Relaxed structures: AlB2

In AlB2, one Al atom in 24 was replaced by Mn, Pd or Ag. All runs used one cell of 72 atoms, in which the atoms and the lattice relaxed.

AlB2 (P6/mmm), relaxed in SG4 (VASP):
{"group": "P6/mmm", "cell": {"a": 2.997, "c": 3.255}, "sites": [["Al", "1a", 0, 0, 0], ["B", "2d", "1/3", "2/3", 0.5]]}

Mn substituting for Al in AlB2 (P6/mmm), 1 in 24, spin-polarized, relaxed in r2SCAN (our DFT code):
{"group": "R-3m", "cell": {"a": 10.362, "c": 19.598}, "sites": [["Al", "3b", 0, 0, 0.5], ["Al", "6c", 0, 0, 0.167], ["Al", "6c", 0, 0, 0.3338], ["Al", "9d", 0, 0.5, 0.5], ["Al", "9e", 0, 0.5, 0], ["Al", "18h", 0.0012, 0.5006, 0.8335], ["Al", "18h", 0.0069, 0.5035, 0.6668], ["B", "36i", 0, 0.3333, 0.4167], ["B", "36i", 0, 0.1664, 0.583], ["B", "36i", 0.0001, 0.1665, 0.9154], ["B", "36i", 0.0001, 0.1665, 0.7493], ["Mn", "3a", 0, 0, 0]]}

Mn substituting for Al in AlB2 (P6/mmm), 1 in 24, spin-polarized, relaxed in PBEsol (our DFT code):
{"group": "R-3m", "cell": {"a": 10.373, "c": 19.48}, "sites": [["Al", "3b", 0, 0, 0.5], ["Al", "6c", 0, 0, 0.1663], ["Al", "6c", 0, 0, 0.3334], ["Al", "9d", 0, 0.5, 0.5], ["Al", "9e", 0, 0.5, 0], ["Al", "18h", 0.0014, 0.5007, 0.8331], ["Al", "18h", 0.0067, 0.5033, 0.6666], ["B", "36i", 0.0001, 0.1665, 0.4168], ["B", "36i", 0.0001, 0.1655, 0.9166], ["B", "36i", 0.0001, 0.1665, 0.7497], ["B", "36i", 0.0001, 0.3328, 0.0829], ["Mn", "3a", 0, 0, 0]]}

Mn substituting for Al in AlB2 (P6/mmm), 1 in 24, spin-polarized, relaxed in r2SCAN+rVV10 (our DFT code):
{"group": "R-3m", "cell": {"a": 10.357, "c": 19.571}, "sites": [["Al", "3b", 0, 0, 0.5], ["Al", "6c", 0, 0, 0.167], ["Al", "6c", 0, 0, 0.3338], ["Al", "9d", 0, 0.5, 0.5], ["Al", "9e", 0, 0.5, 0], ["Al", "18h", 0.0012, 0.5006, 0.8335], ["Al", "18h", 0.0069, 0.5035, 0.6668], ["B", "36i", 0, 0.1665, 0.583], ["B", "36i", 0, 0.3334, 0.25], ["B", "36i", 0.0001, 0.1664, 0.9154], ["B", "36i", 0.0001, 0.1665, 0.7493], ["Mn", "3a", 0, 0, 0]]}

Mn substituting for Al in AlB2 (P6/mmm), 1 in 24, spin-polarized, relaxed in HSE06 (our DFT code) (doubtful):
{"group": "R-3m", "cell": {"a": 10.372, "c": 19.612}, "sites": [["Al", "3b", 0, 0, 0.5], ["Al", "6c", 0, 0, 0.1669], ["Al", "6c", 0, 0, 0.3336], ["Al", "9d", 0, 0.5, 0.5], ["Al", "9e", 0, 0.5, 0], ["Al", "18h", 0.0007, 0.5003, 0.8335], ["Al", "18h", 0.0039, 0.5019, 0.6668], ["B", "36i", 0, 0.1665, 0.4169], ["B", "36i", 0, 0.1664, 0.7496], ["B", "36i", 0, 0.334, 0.9164], ["B", "36i", 0.0001, 0.1674, 0.9154], ["Mn", "3a", 0, 0, 0]]}

Mn substituting for Al in AlB2 (P6/mmm), 1 in 24, spin-polarized, relaxed in HISS (our DFT code) (doubtful):
{"group": "R-3m", "cell": {"a": 10.324, "c": 19.517}, "sites": [["Al", "3b", 0, 0, 0.5], ["Al", "6c", 0, 0, 0.167], ["Al", "6c", 0, 0, 0.3336], ["Al", "9d", 0, 0.5, 0.5], ["Al", "9e", 0, 0.5, 0], ["Al", "18h", 0.0005, 0.5003, 0.8335], ["Al", "18h", 0.0034, 0.5017, 0.6668], ["B", "36i", 0, 0.1665, 0.4169], ["B", "36i", 0, 0.1664, 0.7496], ["B", "36i", 0, 0.1677, 0.9152], ["B", "36i", 0.0001, 0.3342, 0.9164], ["Mn", "3a", 0, 0, 0]]}

Pd substituting for Al in AlB2 (P6/mmm), 1 in 24, relaxed in r2SCAN (our DFT code):
{"group": "R-3m", "cell": {"a": 10.388, "c": 19.631}, "sites": [["Al", "3b", 0, 0, 0.5], ["Al", "6c", 0, 0, 0.1678], ["Al", "6c", 0, 0, 0.3339], ["Al", "9d", 0, 0.5, 0.5], ["Al", "9e", 0, 0.5, 0], ["Al", "18h", 0.0003, 0.5002, 0.1663], ["Al", "18h", 0.0036, 0.5018, 0.667], ["B", "36i", 0, 0.1679, 0.9133], ["B", "36i", 0, 0.1663, 0.5831], ["B", "36i", 0, 0.1664, 0.7493], ["B", "36i", 0.0001, 0.3332, 0.0832], ["Pd", "3a", 0, 0, 0]]}

Pd substituting for Al in AlB2 (P6/mmm), 1 in 24, relaxed in PBEsol (our DFT code):
{"group": "R-3m", "cell": {"a": 10.402, "c": 19.592}, "sites": [["Al", "3b", 0, 0, 0.5], ["Al", "6c", 0, 0, 0.1676], ["Al", "6c", 0, 0, 0.3337], ["Al", "9d", 0, 0.5, 0.5], ["Al", "9e", 0, 0.5, 0], ["Al", "18h", 0.0002, 0.5001, 0.1664], ["Al", "18h", 0.0035, 0.5017, 0.6669], ["B", "36i", 0, 0.1662, 0.4169], ["B", "36i", 0, 0.1676, 0.0863], ["B", "36i", 0.0001, 0.1664, 0.7495], ["B", "36i", 0.0001, 0.3331, 0.0831], ["Pd", "3a", 0, 0, 0]]}

Pd substituting for Al in AlB2 (P6/mmm), 1 in 24, relaxed in r2SCAN+rVV10 (our DFT code):
{"group": "R-3m", "cell": {"a": 10.383, "c": 19.604}, "sites": [["Al", "3b", 0, 0, 0.5], ["Al", "6c", 0, 0, 0.1678], ["Al", "6c", 0, 0, 0.3338], ["Al", "9d", 0, 0.5, 0.5], ["Al", "9e", 0, 0.5, 0], ["Al", "18h", 0.0003, 0.5002, 0.1663], ["Al", "18h", 0.0036, 0.5018, 0.667], ["B", "36i", 0, 0.1678, 0.9134], ["B", "36i", 0, 0.1663, 0.5831], ["B", "36i", 0, 0.1664, 0.7493], ["B", "36i", 0.0001, 0.3332, 0.0832], ["Pd", "3a", 0, 0, 0]]}

Pd substituting for Al in AlB2 (P6/mmm), 1 in 24, relaxed in HSE06 (our DFT code):
{"group": "R-3m", "cell": {"a": 10.386, "c": 19.608}, "sites": [["Al", "3b", 0, 0, 0.5], ["Al", "6c", 0, 0, 0.1677], ["Al", "6c", 0, 0, 0.3338], ["Al", "9d", 0, 0.5, 0.5], ["Al", "9e", 0, 0.5, 0], ["Al", "18h", 0.0002, 0.5001, 0.1663], ["Al", "18h", 0.0042, 0.5021, 0.667], ["B", "36i", 0, 0.1679, 0.9134], ["B", "36i", 0, 0.1662, 0.583], ["B", "36i", 0.0001, 0.1664, 0.7493], ["B", "36i", 0.0001, 0.3332, 0.0832], ["Pd", "3a", 0, 0, 0]]}

Pd substituting for Al in AlB2 (P6/mmm), 1 in 24, relaxed in HISS (our DFT code):
{"group": "R-3m", "cell": {"a": 10.337, "c": 19.505}, "sites": [["Al", "3b", 0, 0, 0.5], ["Al", "6c", 0, 0, 0.1679], ["Al", "6c", 0, 0, 0.334], ["Al", "9d", 0, 0.5, 0.5], ["Al", "9e", 0, 0.5, 0], ["Al", "18h", 0.0002, 0.5001, 0.1663], ["Al", "18h", 0.0044, 0.5022, 0.667], ["B", "36i", 0.0001, 0.3333, 0.0833], ["B", "36i", 0.0001, 0.1664, 0.7492], ["B", "36i", 0.0001, 0.1663, 0.583], ["B", "36i", 0.0001, 0.168, 0.9132], ["Pd", "3a", 0, 0, 0]]}

Ag substituting for Al in AlB2 (P6/mmm), 1 in 24, relaxed in r2SCAN (our DFT code):
{"group": "R-3m", "cell": {"a": 10.399, "c": 19.685}, "sites": [["Ag", "3a", 0, 0, 0], ["Al", "3b", 0, 0, 0.5], ["Al", "6c", 0, 0, 0.1684], ["Al", "6c", 0, 0, 0.3342], ["Al", "9d", 0, 0.5, 0.5], ["Al", "9e", 0, 0.5, 0], ["Al", "18h", 0.0004, 0.5002, 0.1659], ["Al", "18h", 0.002, 0.501, 0.6671], ["B", "36i", 0, 0.1688, 0.0875], ["B", "36i", 0, 0.3341, 0.9164], ["B", "36i", 0, 0.1664, 0.5829], ["B", "36i", 0, 0.1664, 0.251]]}

Ag substituting for Al in AlB2 (P6/mmm), 1 in 24, relaxed in PBEsol (our DFT code):
{"group": "R-3m", "cell": {"a": 10.412, "c": 19.65}, "sites": [["Ag", "3a", 0, 0, 0], ["Al", "3b", 0, 0, 0.5], ["Al", "6c", 0, 0, 0.1682], ["Al", "6c", 0, 0, 0.334], ["Al", "9d", 0, 0.5, 0.5], ["Al", "9e", 0, 0.5, 0], ["Al", "18h", 0.0004, 0.5002, 0.166], ["Al", "18h", 0.0023, 0.5012, 0.667], ["B", "36i", 0, 0.1685, 0.0871], ["B", "36i", 0, 0.1664, 0.7491], ["B", "36i", 0, 0.3339, 0.9165], ["B", "36i", 0, 0.1663, 0.583]]}

Ag substituting for Al in AlB2 (P6/mmm), 1 in 24, relaxed in SG4 (VASP):
{"group": "R-3m", "cell": {"a": 10.403, "c": 19.604}, "sites": [["Ag", "3a", 0, 0, 0], ["Al", "3b", 0, 0, 0.5], ["Al", "6c", 0, 0, 0.1681], ["Al", "6c", 0, 0, 0.3339], ["Al", "9d", 0, 0.5, 0.5], ["Al", "9e", 0, 0.5, 0], ["Al", "18h", 0.0004, 0.5002, 0.1661], ["Al", "18h", 0.0022, 0.5011, 0.667], ["B", "36i", 0, 0.1685, 0.913], ["B", "36i", 0, 0.1664, 0.7492], ["B", "36i", 0, 0.3339, 0.9165], ["B", "36i", 0, 0.1663, 0.583]]}

Ag substituting for Al in AlB2 (P6/mmm), 1 in 24, relaxed in r2SCAN+rVV10 (our DFT code):
{"group": "R-3m", "cell": {"a": 10.394, "c": 19.659}, "sites": [["Ag", "3a", 0, 0, 0], ["Al", "3b", 0, 0, 0.5], ["Al", "6c", 0, 0, 0.1683], ["Al", "6c", 0, 0, 0.3342], ["Al", "9d", 0, 0.5, 0.5], ["Al", "9e", 0, 0.5, 0], ["Al", "18h", 0.0004, 0.5002, 0.1659], ["Al", "18h", 0.0021, 0.501, 0.6671], ["B", "36i", 0, 0.1688, 0.0874], ["B", "36i", 0, 0.3341, 0.9164], ["B", "36i", 0, 0.1664, 0.251], ["B", "36i", 0, 0.1664, 0.583]]}

Ag substituting for Al in AlB2 (P6/mmm), 1 in 24, relaxed in HSE06 (our DFT code):
{"group": "R-3m", "cell": {"a": 10.395, "c": 19.677}, "sites": [["Ag", "3a", 0, 0, 0], ["Al", "3b", 0, 0, 0.5], ["Al", "6c", 0, 0, 0.1683], ["Al", "6c", 0, 0, 0.3342], ["Al", "9d", 0, 0.5, 0.5], ["Al", "9e", 0, 0.5, 0], ["Al", "18h", 0.0003, 0.5002, 0.1659], ["Al", "18h", 0.0026, 0.5013, 0.6671], ["B", "36i", 0, 0.1688, 0.0873], ["B", "36i", 0, 0.1664, 0.251], ["B", "36i", 0, 0.3342, 0.9163], ["B", "36i", 0.0001, 0.1664, 0.5829]]}

Ag substituting for Al in AlB2 (P6/mmm), 1 in 24, relaxed in HISS (our DFT code):
{"group": "R-3m", "cell": {"a": 10.346, "c": 19.583}, "sites": [["Ag", "3a", 0, 0, 0], ["Al", "3b", 0, 0, 0.5], ["Al", "6c", 0, 0, 0.1683], ["Al", "6c", 0, 0, 0.3342], ["Al", "9d", 0, 0.5, 0.5], ["Al", "9e", 0, 0.5, 0], ["Al", "18h", 0.0003, 0.5002, 0.166], ["Al", "18h", 0.0024, 0.5012, 0.6671], ["B", "36i", 0, 0.1689, 0.0874], ["B", "36i", 0, 0.1664, 0.251], ["B", "36i", 0, 0.1664, 0.5829], ["B", "36i", 0, 0.3342, 0.9163]]}
